Relaxed structures: CaMgGe

Films of CaMgGe were cut with (001) or (100) faces. Each has the bulk's composition, and bare surfaces. Indices refer to the conventional cell of the ordered crystal (P4/nmm). The in-plane lattice was held at the bulk's, and all atoms relaxed.

The (001) surface of CaMgGe (P4/nmm), 14.6 Å film, relaxed in HSE06:
12
Lattice="4.4143 0 0 0 4.4143 0 0 0 25.3092" pbc="T T F"
Ca 0 2.207 6.527
Ge 2.207 0 7.248
Mg 0 0 8.995
Mg 2.207 2.207 8.995
Ge 0 2.207 10.696
Ca 2.207 0 11.519
Ca 0 2.207 13.79
Ge 2.207 0 14.613
Mg 0 0 16.314
Mg 2.207 2.207 16.314
Ge 0 2.207 18.061
Ca 2.207 0 18.782

The (001) surface of CaMgGe (P4/nmm), 14.6 Å film, relaxed in PBEsol:
12
Lattice="4.3723 0 0 0 4.3723 0 0 0 25.3092" pbc="T T F"
Ca 0 2.186 6.573
Ge 2.186 0 7.27
Mg 0 0 9.022
Mg 2.186 2.186 9.022
Ge 0 2.186 10.733
Ca 2.186 0 11.531
Ca 0 2.186 13.778
Ge 2.186 0 14.576
Mg 0 0 16.287
Mg 2.186 2.186 16.287
Ge 0 2.186 18.039
Ca 2.186 0 18.736

The (001) surface of CaMgGe (P4/nmm), 14.6 Å film, relaxed in r2SCAN:
12
Lattice="4.4056 0 0 0 4.4056 0 0 0 25.3092" pbc="T T F"
Ca 0 2.203 6.555
Ge 2.203 0 7.281
Mg 0 0 9.013
Mg 2.203 2.203 9.013
Ge 0 2.203 10.708
Ca 2.203 0 11.528
Ca 0 2.203 13.781
Ge 2.203 0 14.601
Mg 0 0 16.296
Mg 2.203 2.203 16.296
Ge 0 2.203 18.028
Ca 2.203 0 18.754

The (100) surface of CaMgGe (P4/nmm), 13.1 Å film, relaxed in HSE06:
18
Lattice="4.4143 0 0 0 7.3323 0 0 0 23.931" pbc="T T F"
Mg 2.207 0.488 6.378
Ge 0 1.854 6.622
Ca 0 4.809 6.657
Ge 2.207 5.706 8.534
Mg 0 0.108 8.628
Ca 2.207 2.598 8.758
Ca 0 4.828 10.82
Mg 2.207 0.033 10.852
Ge 0 1.72 10.956
Ge 2.207 5.612 12.975
Ca 2.207 2.505 13.111
Mg 0 7.299 13.079
Ca 0 4.735 15.173
Mg 2.207 7.225 15.303
Ge 0 1.626 15.397
Ca 2.207 2.523 17.275
Ge 2.207 5.478 17.309
Mg 0 6.844 17.553

The (100) surface of CaMgGe (P4/nmm), 13.1 Å film, relaxed in PBEsol:
18
Lattice="4.3723 0 0 0 7.2769 0 0 0 23.931" pbc="T T F"
Mg 2.186 0.469 6.428
Ge 0 1.873 6.694
Ca 0 4.791 6.704
Ge 2.186 5.652 8.571
Mg 0 0.109 8.669
Ca 2.186 2.586 8.793
Ca 0 4.789 10.825
Mg 2.186 0.034 10.865
Ge 0 1.732 10.967
Ge 2.186 5.545 12.964
Ca 2.186 2.488 13.106
Mg 0 7.243 13.066
Ca 0 4.691 15.138
Mg 2.186 7.168 15.262
Ge 0 1.625 15.36
Ca 2.186 2.486 17.227
Ge 2.186 5.404 17.237
Mg 0 6.808 17.503

The (100) surface of CaMgGe (P4/nmm), 13.1 Å film, relaxed in r2SCAN:
18
Lattice="4.4056 0 0 0 7.2929 0 0 0 23.931" pbc="T T F"
Mg 2.203 0.495 6.388
Ge 0 1.855 6.652
Ca 0 4.793 6.659
Ge 2.203 5.676 8.544
Mg 0 0.104 8.638
Ca 2.203 2.591 8.767
Ca 0 4.8 10.824
Mg 2.203 0.032 10.855
Ge 0 1.713 10.956
Ge 2.203 5.58 12.975
Ca 2.203 2.492 13.107
Mg 0 7.261 13.076
Ca 0 4.702 15.164
Mg 2.203 7.189 15.293
Ge 0 1.616 15.387
Ca 2.203 2.5 17.272
Ge 2.203 5.438 17.279
Mg 0 6.798 17.543
